Relaxed structures: FeCl2F6

Hydrostatic pressure was applied to FeCl2F6. The atoms and the lattice relaxed at each pressure.

FeCl2F6 (R-3), at 1.5 GPa, spin-polarized, relaxed in r2SCAN+D3(BJ) (VASP):
{"group": "R-3", "cell": {"a": 7.07, "c": 8.653}, "sites": [["Cl", "6c", 0, 0, 0.3908], ["F", "18f", 0.0415, 0.2196, 0.1184], ["Fe", "3a", 0, 0, 0]]}

FeCl2F6 (R-3), at 1.5 GPa, spin-polarized, relaxed in rev-vdW-DF2 (VASP):
{"group": "R-3", "cell": {"a": 7.094, "c": 8.652}, "sites": [["Cl", "6c", 0, 0, 0.3891], ["F", "18f", 0.0431, 0.2213, 0.1195], ["Fe", "3a", 0, 0, 0]]}

FeCl2F6 (R-3), at 3 GPa, spin-polarized, relaxed in r2SCAN+D3(BJ) (VASP):
{"group": "R-3", "cell": {"a": 6.956, "c": 8.562}, "sites": [["Cl", "6c", 0, 0, 0.3898], ["F", "18f", 0.04, 0.2222, 0.1194], ["Fe", "3a", 0, 0, 0]]}

FeCl2F6 (R-3), at 3 GPa, spin-polarized, relaxed in rev-vdW-DF2 (VASP):
{"group": "R-3", "cell": {"a": 6.972, "c": 8.552}, "sites": [["Cl", "6c", 0, 0, 0.388], ["F", "18f", 0.0418, 0.2243, 0.1206], ["Fe", "3a", 0, 0, 0]]}

FeCl2F6 (R-3), at 4.5 GPa, spin-polarized, relaxed in r2SCAN+D3(BJ) (VASP):
{"group": "R-3", "cell": {"a": 6.869, "c": 8.485}, "sites": [["Cl", "6c", 0, 0, 0.389], ["F", "18f", 0.0392, 0.2244, 0.1202], ["Fe", "3a", 0, 0, 0]]}

FeCl2F6 (R-3), at 4.5 GPa, spin-polarized, relaxed in rev-vdW-DF2 (VASP):
{"group": "R-3", "cell": {"a": 6.88, "c": 8.468}, "sites": [["Cl", "6c", 0, 0, 0.3871], ["F", "18f", 0.0411, 0.2267, 0.1215], ["Fe", "3a", 0, 0, 0]]}

FeCl2F6 (R-3), at 6 GPa, spin-polarized, relaxed in r2SCAN+D3(BJ) (VASP):
{"group": "R-3", "cell": {"a": 6.799, "c": 8.418}, "sites": [["Cl", "6c", 0, 0, 0.3882], ["F", "18f", 0.0386, 0.2262, 0.121], ["Fe", "3a", 0, 0, 0]]}

FeCl2F6 (R-3), at 6 GPa, spin-polarized, relaxed in rev-vdW-DF2 (VASP):
{"group": "R-3", "cell": {"a": 6.806, "c": 8.396}, "sites": [["Cl", "6c", 0, 0, 0.3863], ["F", "18f", 0.0405, 0.2287, 0.1223], ["Fe", "3a", 0, 0, 0]]}
